Trigonal LaSb2FeO6 from first principles

The starting structure is that of BiFeO3 (R3c), with half of the Fe replaced by La and Bi replaced by Sb in one ordered arrangement.

VASP relaxed the cell in PBEsol, with PBE PAW potentials (O, Fe, Sb, La), a 520 eV cutoff, Gaussian smearing of 0.02 eV. That geometry also served for the hybrid HSE06 (VASP). A copy was also relaxed with the machine-learned potential PET-OMat-S.

Computing times, on virtual CPUs of a shared server
Method | k-points | One run
PBEsol (VASP) | 6×6×6 | 4 min on 8 CPUs
SCAN (VASP) | 6×6×6 | 8.3 min on 12 CPUs
HSE06 (VASP) | 3×3×3 | 11 min on 16 CPUs
PET-OMat-S | n/a | under 1 s on 1 CPU
One run is the wall time to compute the 10-atom cell from scratch, at fixed geometry with those k-points, plus any analysis of its bands, orbitals and charges, which differs between methods.

In PBEsol, the valence edge lies off the points of symmetry and was only roughly located, which at times puts the hole mass 10% or more off. The spins were started parallel, and another order may lie lower.

data_LaSb2FeO6
_symmetry_space_group_name_H-M 'R3'
_symmetry_Int_Tables_number 146
_cell_length_a 5.955
_cell_length_b 5.955
_cell_length_c 14.253
_cell_angle_alpha 90
_cell_angle_beta 90
_cell_angle_gamma 120
loop_
_atom_site_label
_atom_site_fract_x
_atom_site_fract_y
_atom_site_fract_z
O1 0.3143 0.2294 0.1075
O2 0.0908 0.4092 0.2781
Fe1 0 0 0.7223
Sb1 0 0 0.5147
Sb2 0 0 0.0176
La1 0 0 0.2426

Property | Method and value
Band gap (eV) | PBEsol gives 1.01, HSE06 gives 2.56
Formation energy (eV/atom) | PBEsol gives −1.758
Spin moment per atom (μB) | PBEsol gives 0.50, HSE06 gives 0.50
Volume per atom (Å³) | PBEsol gives 14.59, PET-OMat-S gives 17.57
Bulk modulus (GPa) | PET-OMat-S gives 61
Harmonic-mean hole mass (m_e) | PBEsol gives 2.90

In PBEsol the conduction edge is mainly Fe d. In GPAW, PBEsol gives a band gap of 1.12 eV and a volume per atom of 14.89 Å³.

At 0 K, PET-OMat-S finds no imaginary vibration in a supercell of 80 atoms.